Relaxed structures: La2AlInO6

In La2AlInO6, every Al atom was replaced by Sc, Ti or Fe. Each began in the structure of La2AlInO6, and the atoms and the lattice relaxed within its symmetry.

La2AlInO6 (R-3), relaxed in HSE06:
{"group": "R-3", "cell": {"a": 5.641, "c": 13.478}, "sites": [["Al", "3b", 0, 0, 0.5], ["In", "3a", 0, 0, 0], ["La", "6c", 0, 0, 0.2538], ["O", "18f", 0.0234, 0.4335, 0.2475]]}

La2AlInO6 (R-3), relaxed in CAM-B3LYP:
{"group": "R-3", "cell": {"a": 5.652, "c": 13.52}, "sites": [["Al", "3b", 0, 0, 0.5], ["In", "3a", 0, 0, 0], ["La", "6c", 0, 0, 0.2533], ["O", "18f", 0.0229, 0.4349, 0.2473]]}

La2ScInO6 (R-3), unstable to distortion according to a learned potential, relaxed in PBEsol:
{"group": "R-3", "cell": {"a": 5.804, "c": 13.848}, "sites": [["In", "3a", 0, 0, 0], ["La", "6c", 0, 0, 0.2516], ["O", "18f", 0.0084, 0.4063, 0.2497], ["Sc", "3b", 0, 0, 0.5]]}

La2ScInO6 (R-3), unstable to distortion according to a learned potential, relaxed in r2SCAN:
{"group": "R-3", "cell": {"a": 5.826, "c": 13.96}, "sites": [["In", "3a", 0, 0, 0], ["La", "6c", 0, 0, 0.2505], ["O", "18f", 0.0065, 0.4072, 0.2493], ["Sc", "3b", 0, 0, 0.5]]}

La2ScInO6 (R-3), unstable to distortion according to a learned potential, relaxed in CAM-B3LYP:
{"group": "R-3", "cell": {"a": 5.828, "c": 13.985}, "sites": [["In", "3a", 0, 0, 0], ["La", "6c", 0, 0, 0.2509], ["O", "18f", 0.0065, 0.4074, 0.2495], ["Sc", "3b", 0, 0, 0.5]]}

La2TiInO6 (R-3), spin-polarized, relaxed in HSE06:
{"group": "R-3", "cell": {"a": 5.809, "c": 13.529}, "sites": [["In", "3a", 0, 0, 0], ["La", "6c", 0, 0, 0.2556], ["O", "18f", 0.0103, 0.4114, 0.2485], ["Ti", "3b", 0, 0, 0.5]]}

La2TiInO6 (R-3), spin-polarized, relaxed in PBEsol:
{"group": "R-3", "cell": {"a": 5.805, "c": 13.36}, "sites": [["In", "3a", 0, 0, 0], ["La", "6c", 0, 0, 0.2582], ["O", "18f", 0.0148, 0.4153, 0.249], ["Ti", "3b", 0, 0, 0.5]]}

La2TiInO6 (R-3), spin-polarized, relaxed in r2SCAN:
{"group": "R-3", "cell": {"a": 5.826, "c": 13.49}, "sites": [["In", "3a", 0, 0, 0], ["La", "6c", 0, 0, 0.2559], ["O", "18f", 0.0105, 0.4138, 0.2482], ["Ti", "3b", 0, 0, 0.5]]}

La2TiInO6 (R-3), spin-polarized, relaxed in CAM-B3LYP:
{"group": "R-3", "cell": {"a": 5.819, "c": 13.62}, "sites": [["In", "3a", 0, 0, 0], ["La", "6c", 0, 0, 0.254], ["O", "18f", 0.0092, 0.412, 0.2483], ["Ti", "3b", 0, 0, 0.5]]}

La2InFeO6 (R-3), spin-polarized, not the ground state, unstable to distortion according to a learned potential, relaxed in HSE06:
{"group": "R-3", "cell": {"a": 5.747, "c": 13.692}, "sites": [["Fe", "3b", 0, 0, 0.5], ["In", "3a", 0, 0, 0], ["La", "6c", 0, 0, 0.2547], ["O", "18f", 0.0154, 0.4176, 0.2497]]}

La2InFeO6 (R-3), spin-polarized, not the ground state, unstable to distortion according to a learned potential, relaxed in CAM-B3LYP:
{"group": "R-3", "cell": {"a": 5.76, "c": 13.729}, "sites": [["Fe", "3b", 0, 0, 0.5], ["In", "3a", 0, 0, 0], ["La", "6c", 0, 0, 0.2539], ["O", "18f", 0.0145, 0.4186, 0.2494]]}

La2ScInO6 (R-3), held on the lattice of La2AlInO6, relaxed in HSE06:
{"group": "R-3", "cell": {"a": 5.641, "c": 13.478}, "sites": [["In", "3a", 0, 0, 0], ["La", "6c", 0, 0, 0.25], ["O", "18f", 0.0062, 0.4099, 0.2492], ["Sc", "3b", 0, 0, 0.5]]}

La2ScInO6 (R-3), held on the lattice of La2AlInO6, relaxed in PBEsol:
{"group": "R-3", "cell": {"a": 5.64, "c": 13.423}, "sites": [["In", "3a", 0, 0, 0], ["La", "6c", 0, 0, 0.25], ["O", "18f", 0.0072, 0.4094, 0.2492], ["Sc", "3b", 0, 0, 0.5]]}

La2ScInO6 (R-3), held on the lattice of La2AlInO6, relaxed in r2SCAN:
{"group": "R-3", "cell": {"a": 5.648, "c": 13.521}, "sites": [["In", "3a", 0, 0, 0], ["La", "6c", 0, 0, 0.2499], ["O", "18f", 0.0061, 0.411, 0.2491], ["Sc", "3b", 0, 0, 0.5]]}

La2ScInO6 (R-3), held on the lattice of La2AlInO6, relaxed in CAM-B3LYP:
{"group": "R-3", "cell": {"a": 5.652, "c": 13.52}, "sites": [["In", "3a", 0, 0, 0], ["La", "6c", 0, 0, 0.25], ["O", "18f", 0.006, 0.4112, 0.2492], ["Sc", "3b", 0, 0, 0.5]]}
